Relaxed structures: VCo3Si5

One point defect at a time was put into VCo3Si5: V-on-Co antisite (next to 8 Si); O interstitial. The perfect cell has 36 atoms. Its lattice was held, and the atoms relaxed.

VCo3Si5 (I-4m2), relaxed in r2SCAN:
{"group": "I-4m2", "cell": {"a": 3.762, "c": 16.216}, "sites": [["Co", "2b", 0, 0, 0.5], ["Co", "4e", 0, 0, 0.1667], ["Si", "2d", 0, 0.5, 0.75], ["Si", "4f", 0, 0.5, 0.0837], ["Si", "4f", 0, 0.5, 0.5823], ["V", "2c", 0, 0.5, 0.25]]}

VCo3Si5 (I-4m2), relaxed in PBEsol:
{"group": "I-4m2", "cell": {"a": 3.752, "c": 16.222}, "sites": [["Co", "2b", 0, 0, 0.5], ["Co", "4e", 0, 0, 0.1668], ["Si", "2d", 0, 0.5, 0.75], ["Si", "4f", 0, 0.5, 0.0842], ["Si", "4f", 0, 0.5, 0.5824], ["V", "2c", 0, 0.5, 0.25]]}

A neutral V-on-Co antisite (next to 8 Si) in VCo3Si5 (I-4m2), 36-atom cell, relaxed in r2SCAN:
36
Lattice="-7.5238 0 0 0 7.5238 0 1.8809 1.8809 -8.1079" pbc="T T T"
Co -5.579 5.925 -8.101
Si -0.212 1.801 -6.801
Si -1.899 3.758 -6.811
Si -5.562 3.979 -6.826
Si -0.004 5.672 -6.781
Si -3.72 5.689 -6.693
Si -1.915 7.489 -6.699
Si -3.789 1.825 -6.535
Si -5.587 7.552 -6.547
Co 0.03 3.712 -5.526
Co -3.711 3.77 -5.407
Co -0.01 7.51 -5.364
Co -3.699 7.489 -5.259
V 0.019 1.862 -4.054
Si -5.622 3.715 -4.142
Si -1.837 3.717 -4.054
V -3.714 5.595 -4.054
V 0.01 5.579 -4.14
Si -5.627 7.508 -4.054
V -3.698 1.871 -3.968
Si -1.834 7.503 -3.966
Co -5.608 5.58 -2.849
Co -5.629 1.891 -2.744
Co -1.889 5.592 -2.701
Co -1.831 1.851 -2.582
Si 0.056 5.67 -1.573
Si -5.671 7.468 -1.561
Si -5.608 3.796 -1.409
Si -3.808 5.601 -1.415
Si -3.791 1.885 -1.327
Si 0.08 2.093 -1.307
Si -1.877 3.78 -1.297
Si -2.098 7.443 -1.282
Co -3.783 3.783 0
V -7.514 7.514 0
Co -4.044 7.46 -0.007

A neutral V-on-Co antisite (next to 8 Si) in VCo3Si5 (I-4m2), 36-atom cell, relaxed in PBEsol:
36
Lattice="-7.5047 0 0 0 7.5047 0 1.8762 1.8762 -8.1109" pbc="T T T"
Co -5.562 5.916 -8.105
Si -0.198 1.793 -6.801
Si -1.895 3.745 -6.818
Si -5.546 3.957 -6.834
Si -0.001 5.66 -6.78
Si -3.712 5.675 -6.692
Si -1.91 7.472 -6.704
Si -5.58 7.54 -6.553
Si -3.789 1.826 -6.533
Co 0.031 3.703 -5.533
Co -3.698 3.764 -5.407
Co -0.013 7.489 -5.362
Co -3.69 7.471 -5.261
V 0.018 1.858 -4.055
Si -5.609 3.705 -4.149
Si -1.828 3.704 -4.055
V -3.704 5.58 -4.055
V 0.008 5.561 -4.143
Si -5.614 7.49 -4.055
V -3.685 1.868 -3.968
Si -1.829 7.485 -3.962
Co -5.595 5.566 -2.85
Co -5.613 1.889 -2.749
Co -1.888 5.574 -2.704
Co -1.827 1.845 -2.578
Si 0.05 5.665 -1.578
Si -5.664 7.456 -1.558
Si -5.596 3.786 -1.407
Si -3.799 5.588 -1.419
Si -3.784 1.877 -1.33
Si 0.083 2.074 -1.31
Si -1.869 3.771 -1.293
Si -2.081 7.422 -1.277
Co -3.773 3.773 0
Co -4.04 7.438 -0.006
V -7.495 7.495 0

A neutral O interstitial in VCo3Si5 (I-4m2), 36-atom cell, relaxed in r2SCAN:
37
Lattice="-7.5238 0 0 0 7.5238 0 1.8809 1.8809 -8.1079" pbc="T T T"
Co -5.606 5.591 -8.102
Si -2.197 7.633 -6.939
Si -5.582 3.666 -6.767
Si -1.857 3.712 -6.765
O -0.877 6.65 -6.838
Si -5.566 7.507 -6.762
Si -3.787 1.923 -6.733
Si 0.022 1.904 -6.735
Si 0.31 5.489 -6.652
Si -3.775 5.594 -6.744
Co -3.729 3.741 -5.378
Co 0.027 3.751 -5.379
Co -3.726 7.501 -5.395
Co 0.09 7.506 -5.338
V 0.031 1.837 -4.055
V -3.723 5.616 -4.051
V -3.731 1.859 -4.045
Si -5.612 3.733 -4.047
Si -1.85 3.737 -4.038
V 0.03 5.609 -3.985
Si -5.599 7.5 -4.042
Si -1.854 7.504 -4.013
Co -5.619 1.848 -2.718
Co -1.857 1.855 -2.707
Co -5.626 5.612 -2.713
Co -1.851 5.613 -2.677
Si 0.027 1.838 -1.372
Si -3.75 1.868 -1.374
Si -5.617 3.711 -1.351
Si -1.822 3.704 -1.357
Si -3.764 5.646 -1.404
Si -5.643 7.502 -1.355
Si 0.035 5.6 -1.34
Si -1.871 7.507 -1.336
Co -3.784 3.698 -0.055
Co -7.514 7.481 -0.005
Co -3.757 7.524 -0.012

A neutral O interstitial in VCo3Si5 (I-4m2), 36-atom cell, relaxed in PBEsol:
37
Lattice="-7.5047 0 0 0 7.5047 0 1.8762 1.8762 -8.1109" pbc="T T T"
Co -5.581 5.566 -8.1
Co 1.876 9.331 -8.109
O -0.799 6.699 -6.947
Si -2.182 7.625 -6.923
Si -5.568 3.651 -6.763
Si -1.856 3.722 -6.762
Si -5.542 7.483 -6.764
Si -3.783 1.918 -6.725
Si 0.011 1.9 -6.728
Si -3.748 5.575 -6.736
Si 0.309 5.468 -6.644
Co -3.724 3.729 -5.371
Co 0.017 3.739 -5.371
Co -3.714 7.476 -5.391
Co 0.083 7.484 -5.352
V 0.027 1.831 -4.055
V -3.725 1.849 -4.043
Si -5.602 3.722 -4.045
Si -1.852 3.724 -4.031
V -3.718 5.599 -4.046
V 0.021 5.595 -3.988
Si -5.589 7.477 -4.048
Si -1.848 7.477 -4.029
Co -5.608 1.84 -2.718
Co -1.852 1.842 -2.711
Co -5.618 5.598 -2.713
Co -1.85 5.596 -2.672
Si 0.024 1.826 -1.376
Si -3.741 1.864 -1.382
Si -1.815 3.686 -1.355
Si -3.761 5.637 -1.408
Si -5.602 3.703 -1.349
Si 0.029 5.58 -1.341
Si -5.635 7.482 -1.349
Si -1.872 7.485 -1.33
Co -3.768 3.694 -0.057
Co -3.757 0.014 -0.009
